Relaxed structures: HfWTi2C4

In HfWTi2C4, one C atom in 16 (next to 3 Hf and 3 Ti) was replaced by N or P. All runs used one cell of 32 atoms, in which the atoms and the lattice relaxed.

HfWTi2C4 (R-3m), relaxed in r2SCAN:
{"group": "R-3m", "cell": {"a": 3.12, "c": 30.583}, "sites": [["C", "6c", 0, 0, 0.1217], ["C", "6c", 0, 0, 0.3737], ["Hf", "3b", 0, 0, 0.5], ["Ti", "6c", 0, 0, 0.252], ["W", "3a", 0, 0, 0]]}

HfWTi2C4 (R-3m), relaxed in PBEsol:
{"group": "R-3m", "cell": {"a": 3.098, "c": 30.39}, "sites": [["C", "6c", 0, 0, 0.1215], ["C", "6c", 0, 0, 0.3738], ["Hf", "3b", 0, 0, 0.5], ["Ti", "6c", 0, 0, 0.252], ["W", "3a", 0, 0, 0]]}

HfWTi2C4 (R-3m), relaxed in r2SCAN+SOC:
{"group": "R-3m", "cell": {"a": 3.119, "c": 30.579}, "sites": [["C", "6c", 0, 0, 0.1217], ["C", "6c", 0, 0, 0.3737], ["Hf", "3b", 0, 0, 0.5], ["Ti", "6c", 0, 0, 0.252], ["W", "3a", 0, 0, 0]]}

N substituting for C (next to 3 Hf and 3 Ti) in HfWTi2C4 (R-3m), 1 in 16, relaxed in r2SCAN:
{"group": "R3m", "cell": {"a": 6.248, "c": 30.44}, "sites": [["C", "3a", 0, 0, 0.1222], ["C", "3a", 0, 0, 0.377], ["C", "3a", 0, 0, 0.6272], ["C", "9b", 0.0009, 0.5005, 0.6253], ["C", "9b", 0.1667, 0.3334, 0.7061], ["C", "9b", 0.1671, 0.3341, 0.2117], ["C", "9b", 0.1674, 0.3349, 0.4554], ["Hf", "3a", 0, 0, 0.5007], ["Hf", "9b", 0.0005, 0.5002, 0.4997], ["N", "3a", 0, 0, 0.8769], ["Ti", "3a", 0, 0, 0.2512], ["Ti", "3a", 0, 0, 0.7466], ["Ti", "9b", 0.0015, 0.5008, 0.2533], ["Ti", "9b", 0.1682, 0.3365, 0.0812], ["W", "3a", 0, 0, 0.0005], ["W", "9b", 0.0233, 0.5117, 0.9998]]}

N substituting for C (next to 3 Hf and 3 Ti) in HfWTi2C4 (R-3m), 1 in 16, relaxed in PBEsol:
{"group": "R3m", "cell": {"a": 6.202, "c": 30.257}, "sites": [["C", "3a", 0, 0, 0.1219], ["C", "3a", 0, 0, 0.3758], ["C", "3a", 0, 0, 0.627], ["C", "9b", 0.0001, 0.5001, 0.3733], ["C", "9b", 0.0003, 0.5002, 0.6255], ["C", "9b", 0.167, 0.3341, 0.2119], ["C", "9b", 0.1673, 0.3347, 0.4551], ["Hf", "3a", 0, 0, 0.5003], ["Hf", "9b", 0.0003, 0.5002, 0.4999], ["N", "3a", 0, 0, 0.8775], ["Ti", "3a", 0, 0, 0.2516], ["Ti", "3a", 0, 0, 0.7474], ["Ti", "9b", 0.0007, 0.5004, 0.2528], ["Ti", "9b", 0.1675, 0.3349, 0.0812], ["W", "3a", 0, 0, 0], ["W", "9b", 0.0141, 0.5071, 0.9999]]}

N substituting for C (next to 3 Hf and 3 Ti) in HfWTi2C4 (R-3m), 1 in 16, relaxed in r2SCAN+SOC:
{"group": "R3m", "cell": {"a": 6.246, "c": 30.438}, "sites": [["C", "3a", 0, 0, 0.1222], ["C", "3a", 0, 0, 0.3773], ["C", "3a", 0, 0, 0.6273], ["C", "9b", 0.001, 0.5005, 0.6252], ["C", "9b", 0.1667, 0.3334, 0.7061], ["C", "9b", 0.1671, 0.3342, 0.2117], ["C", "9b", 0.1675, 0.3349, 0.4554], ["Hf", "3a", 0, 0, 0.5007], ["Hf", "9b", 0.0005, 0.5003, 0.4997], ["N", "3a", 0, 0, 0.8769], ["Ti", "3a", 0, 0, 0.2511], ["Ti", "3a", 0, 0, 0.7466], ["Ti", "9b", 0.0017, 0.5008, 0.2533], ["Ti", "9b", 0.1683, 0.3366, 0.0813], ["W", "3a", 0, 0, 0.0006], ["W", "9b", 0.0249, 0.5125, 0.9998]]}

P substituting for C (next to 3 Hf and 3 Ti) in HfWTi2C4 (R-3m), 1 in 16, relaxed in r2SCAN:
{"group": "R3m", "cell": {"a": 6.313, "c": 30.768}, "sites": [["C", "3a", 0, 0, 0.3741], ["C", "3a", 0, 0, 0.6278], ["C", "3a", 0, 0, 0.8796], ["C", "9b", 0.0008, 0.5004, 0.372], ["C", "9b", 0.0011, 0.5006, 0.6256], ["C", "9b", 0.167, 0.3339, 0.4552], ["C", "9b", 0.1674, 0.3348, 0.2123], ["Hf", "3a", 0, 0, 0.5006], ["Hf", "9b", 0.011, 0.5055, 0.5033], ["P", "3a", 0, 0, 0.1196], ["Ti", "3a", 0, 0, 0.2521], ["Ti", "3a", 0, 0, 0.7469], ["Ti", "9b", 0.0022, 0.5011, 0.2539], ["Ti", "9b", 0.1787, 0.3574, 0.0784], ["W", "3a", 0, 0, 0], ["W", "9b", 0.0208, 0.5104, 0.9991]]}

P substituting for C (next to 3 Hf and 3 Ti) in HfWTi2C4 (R-3m), 1 in 16, relaxed in PBEsol:
{"group": "R3m", "cell": {"a": 6.268, "c": 30.567}, "sites": [["C", "3a", 0, 0, 0.3737], ["C", "3a", 0, 0, 0.6278], ["C", "3a", 0, 0, 0.88], ["C", "9b", 0.0011, 0.5006, 0.6255], ["C", "9b", 0.0012, 0.5006, 0.3723], ["C", "9b", 0.1671, 0.3342, 0.4551], ["C", "9b", 0.1675, 0.335, 0.2125], ["Hf", "3a", 0, 0, 0.5006], ["Hf", "9b", 0.0108, 0.5054, 0.5032], ["P", "3a", 0, 0, 0.1193], ["Ti", "3a", 0, 0, 0.2524], ["Ti", "3a", 0, 0, 0.7472], ["Ti", "9b", 0.002, 0.501, 0.2537], ["Ti", "9b", 0.1788, 0.3575, 0.0783], ["W", "3a", 0, 0, 0.9995], ["W", "9b", 0.0172, 0.5086, 0.9992]]}

P substituting for C (next to 3 Hf and 3 Ti) in HfWTi2C4 (R-3m), 1 in 16, relaxed in r2SCAN+SOC:
{"group": "R3m", "cell": {"a": 6.311, "c": 30.767}, "sites": [["C", "3a", 0, 0, 0.3742], ["C", "3a", 0, 0, 0.6278], ["C", "3a", 0, 0, 0.8796], ["C", "9b", 0.0008, 0.5004, 0.372], ["C", "9b", 0.0011, 0.5005, 0.6256], ["C", "9b", 0.167, 0.334, 0.4552], ["C", "9b", 0.1674, 0.3348, 0.2122], ["Hf", "3a", 0, 0, 0.5006], ["Hf", "9b", 0.0111, 0.5055, 0.5032], ["P", "3a", 0, 0, 0.1197], ["Ti", "3a", 0, 0, 0.2521], ["Ti", "3a", 0, 0, 0.7468], ["Ti", "9b", 0.0023, 0.5011, 0.2539], ["Ti", "9b", 0.1787, 0.3574, 0.0785], ["W", "3a", 0, 0, 0], ["W", "9b", 0.0216, 0.5108, 0.9991]]}
